Relaxed structures: Cd3Zn3SeTe5

In Cd3Zn3SeTe5, one Cd atom in 6 (site 2 of 3) was replaced by Ag or In. All runs used one cell of 24 atoms, in which the atoms and the lattice relaxed.

Cd3Zn3SeTe5 (P1), relaxed in r2SCAN:
24
Lattice="-2.5549 4.4205 7.244 2.5554 4.4205 -7.2438 -8.9761 -2.2109 -7.2556" pbc="T T T"
Te -7.108 2.21 -9.268
Zn -4.627 2.21 -8.311
Te -0.147 4.42 -8.049
Cd 2.51 4.421 -7.224
Se -4.279 4.42 -6.942
Zn -1.937 4.42 -6.093
Te -8.342 0 -5.708
Te -8.341 4.42 -5.708
Zn -5.83 -0.001 -4.91
Zn -5.83 4.42 -4.91
Te -1.345 2.21 -4.702
Cd -10.223 0 -3.655
Cd -10.222 4.42 -3.655
Te -5.678 2.21 -3.367
Te -5.678 6.63 -3.367
Cd -3.033 2.21 -2.475
Cd -3.033 6.631 -2.475
Te -9.663 2.21 -2.024
Zn -7.182 2.21 -1.067
Te -2.702 4.42 -0.805
Cd -0.045 4.421 0.02
Se -6.834 4.42 0.302
Zn -4.492 4.42 1.151
Te -3.9 2.21 2.542

Cd3Zn3SeTe5 (P1), relaxed in PBEsol:
24
Lattice="-2.5322 4.3829 7.1791 2.5328 4.3828 -7.1788 -8.8888 -2.1923 -7.1879" pbc="T T T"
Te -7.041 2.191 -9.182
Zn -4.578 2.19 -8.23
Te -0.146 4.383 -7.981
Cd 2.483 4.383 -7.16
Se -4.238 4.382 -6.879
Zn -1.913 4.382 -6.033
Te -8.263 0 -5.655
Te -8.262 4.382 -5.655
Zn -5.769 -0.001 -4.864
Zn -5.768 4.382 -4.864
Te -1.323 2.191 -4.657
Cd -10.121 0 -3.617
Cd -10.121 4.383 -3.617
Te -5.63 2.19 -3.335
Te -5.63 6.573 -3.335
Cd -3.004 2.192 -2.457
Cd -3.004 6.574 -2.457
Te -9.574 2.191 -2.003
Zn -7.111 2.191 -1.051
Te -2.679 4.383 -0.802
Cd -0.049 4.383 0.019
Se -6.77 4.382 0.3
Zn -4.445 4.382 1.146
Te -3.856 2.191 2.522

Ag substituting for Cd (site 2 of 3) in Cd3Zn3SeTe5 (P1), 1 in 6, relaxed in r2SCAN:
24
Lattice="-2.5511 4.3959 7.2223 2.5401 4.3594 -7.2039 -8.9908 -2.1927 -7.2474" pbc="T T T"
Te -7.129 2.182 -9.232
Zn -4.626 2.179 -8.31
Te -0.17 4.31 -8.033
Cd 2.46 4.368 -7.194
Se -4.289 4.367 -6.911
Zn -1.938 4.394 -6.071
Te -8.346 -0.002 -5.689
Te -8.356 4.375 -5.684
Zn -5.821 -0.025 -4.891
Zn -5.833 4.399 -4.883
Te -1.358 2.18 -4.677
Cd -10.255 4.385 -3.647
Te -5.684 2.186 -3.354
Te -5.654 6.563 -3.333
Ag -3.053 6.571 -2.482
Cd -3.043 2.191 -2.445
Te -9.674 2.186 -2.018
Zn -7.186 2.191 -1.058
Te -2.717 4.429 -0.819
Cd -0.084 4.378 0.018
Se -6.836 4.385 0.299
Zn -4.49 4.367 1.148
Te -3.924 2.195 2.56
Cd -1.291 2.198 3.57

Ag substituting for Cd (site 2 of 3) in Cd3Zn3SeTe5 (P1), 1 in 6, relaxed in PBEsol:
24
Lattice="-2.5308 4.3547 7.1537 2.5216 4.3227 -7.1374 -8.902 -2.1733 -7.1718" pbc="T T T"
Te -7.062 2.165 -9.137
Zn -4.577 2.161 -8.223
Te -0.167 4.262 -7.967
Cd 2.437 4.331 -7.129
Se -4.241 4.328 -6.846
Zn -1.906 4.358 -6.008
Te -8.266 -0.002 -5.63
Te -8.273 4.335 -5.626
Zn -5.758 -0.024 -4.843
Zn -5.768 4.358 -4.836
Te -1.335 2.161 -4.629
Cd -10.153 4.345 -3.605
Te -5.63 2.166 -3.318
Te -5.598 6.504 -3.298
Ag -3.032 6.513 -2.465
Cd -3.007 2.171 -2.418
Te -9.585 2.164 -1.992
Zn -7.115 2.171 -1.042
Te -2.696 4.401 -0.822
Cd -0.091 4.339 0.016
Se -6.769 4.344 0.297
Zn -4.438 4.323 1.142
Te -3.89 2.175 2.553
Cd -1.278 2.178 3.536

In substituting for Cd (site 2 of 3) in Cd3Zn3SeTe5 (P1), 1 in 6, relaxed in r2SCAN:
24
Lattice="-2.5608 4.3753 7.2862 2.5844 4.4856 -7.3453 -8.9514 -2.1908 -7.2803" pbc="T T T"
Te -7.075 2.294 -9.363
Zn -4.597 2.306 -8.336
Te -0.14 4.355 -8.222
Cd 2.524 4.458 -7.359
Cd -8.914 2.207 -7.263
Se -4.268 4.511 -7.017
Zn -1.92 4.491 -6.227
Te -8.318 4.461 -5.759
Te -8.297 -0.026 -5.733
Zn -5.794 4.475 -4.958
Zn -5.784 0.038 -4.918
Te -1.357 2.334 -4.725
Cd -10.167 0.025 -3.666
Cd -10.194 4.442 -3.69
Te -5.692 2.257 -3.39
Te -5.625 6.678 -3.394
In -2.871 6.366 -2.606
Cd -3.056 2.148 -2.492
Te -9.653 2.239 -2.039
Zn -7.166 2.233 -1.039
Te -2.697 4.269 -0.665
Se -6.86 4.46 0.294
Zn -4.575 4.539 1.181
Te -3.822 2.286 2.394

In substituting for Cd (site 2 of 3) in Cd3Zn3SeTe5 (P1), 1 in 6, relaxed in PBEsol:
24
Lattice="-2.5393 4.3452 7.2143 2.5567 4.4378 -7.2647 -8.8727 -2.1722 -7.2094" pbc="T T T"
Te -7.018 2.276 -9.268
Zn -4.559 2.286 -8.255
Te -0.15 4.287 -8.148
Cd 2.478 4.412 -7.282
Cd -8.836 2.184 -7.183
Se -4.237 4.472 -6.945
Zn -1.902 4.455 -6.164
Te -8.222 -0.033 -5.675
Te -8.25 4.424 -5.701
Zn -5.728 0.033 -4.863
Zn -5.745 4.442 -4.904
Te -1.341 2.328 -4.661
Cd -10.076 0.038 -3.628
Cd -10.104 4.411 -3.649
Te -5.653 2.24 -3.355
Te -5.579 6.62 -3.35
In -2.829 6.268 -2.588
Cd -3.04 2.119 -2.461
Te -9.575 2.23 -2.014
Zn -7.104 2.218 -1.027
Te -2.674 4.202 -0.629
Se -6.812 4.43 0.287
Zn -4.553 4.534 1.186
Te -3.767 2.282 2.348
